Relaxed structures: MoReSe4

In MoReSe4, every Se atom was replaced by S or Te. Each began in the structure of MoReSe4, and the atoms and the lattice relaxed within its symmetry.

MoReSe4 (P-6m2), unstable to distortion according to a learned potential, relaxed in LDA (GPAW):
{"group": "P-6m2", "cell": {"a": 3.229, "c": 12.602}, "sites": [["Mo", "1e", "2/3", "1/3", 0], ["Re", "1d", "1/3", "2/3", 0.5], ["Se", "2h", "1/3", "2/3", 0.1321], ["Se", "2i", "2/3", "1/3", 0.3681]]}

MoReS4 (P-6m2), spin-polarized, unstable to distortion according to a learned potential, relaxed in LDA (GPAW):
{"group": "P-6m2", "cell": {"a": 3.108, "c": 11.881}, "sites": [["Mo", "1e", "2/3", "1/3", 0], ["Re", "1d", "1/3", "2/3", 0.5], ["S", "2h", "1/3", "2/3", 0.1313], ["S", "2i", "2/3", "1/3", 0.3693]]}

MoReTe4 (P-6m2), spin-polarized, unstable to distortion according to a learned potential, relaxed in LDA (GPAW):
{"group": "P-6m2", "cell": {"a": 3.5, "c": 13.401}, "sites": [["Mo", "1e", "2/3", "1/3", 0], ["Re", "1d", "1/3", "2/3", 0.5], ["Te", "2h", "1/3", "2/3", 0.1327], ["Te", "2i", "2/3", "1/3", 0.3717]]}

MoReS4 (P-6m2), held on the lattice of MoReSe4, relaxed in LDA (GPAW):
{"group": "P-6m2", "cell": {"a": 3.229, "c": 12.601}, "sites": [["Mo", "1e", "2/3", "1/3", 0], ["Re", "1d", "1/3", "2/3", 0.5], ["S", "2h", "1/3", "2/3", 0.1204], ["S", "2i", "2/3", "1/3", 0.3845]]}
